Relaxed structures: ZrTiO4

In ZrTiO4, a fraction x of the Zr atoms was replaced by Hf. Every composition used one cell of 12 atoms with 2 of these sites, and the atoms and the lattice relaxed.

HfTiO4 (P2/c), relaxed in r2SCAN (VASP) (doubtful: the cells may differ in a second way, such as a distortion that only some of them made, so their differences needn't come from the stated change):
{"group": "P2/c", "cell": {"a": 4.749, "b": 5.544, "c": 5.044, "beta": 92.61}, "sites": [["Hf", "2f", 0.5, 0.1918, 0.25], ["O", "4g", 0.2225, 0.3972, 0.4421], ["O", "4g", 0.2667, 0.1115, 0.9063], ["Ti", "2e", 0, 0.3274, 0.75]]}

HfTiO4 (P2/c), relaxed in PBEsol (VASP) (doubtful: the cells may differ in a second way, such as a distortion that only some of them made, so their differences needn't come from the stated change):
{"group": "P2/c", "cell": {"a": 4.785, "b": 5.436, "c": 5.003, "beta": 93.82}, "sites": [["Hf", "2f", 0.5, 0.205, 0.25], ["O", "4g", 0.2267, 0.4055, 0.4547], ["O", "4g", 0.2667, 0.1031, 0.9071], ["Ti", "2e", 0, 0.3203, 0.75]]}
